Relaxed structures: In4Sb3As

In In4Sb3As, every In atom was replaced by Al or Ga. Each began in the structure of In4Sb3As, and the atoms and the lattice relaxed within its symmetry.

Ga4Sb3As (P-43m), held on the lattice of In4Sb3As, relaxed in PBEsol (VASP):
{"group": "P-43m", "cell": {"a": 6.417}, "sites": [["As", "1b", 0.5, 0.5, 0.5], ["Ga", "4e", 0.2578, 0.2578, 0.7422], ["Sb", "3d", 0, 0, 0.5]]}
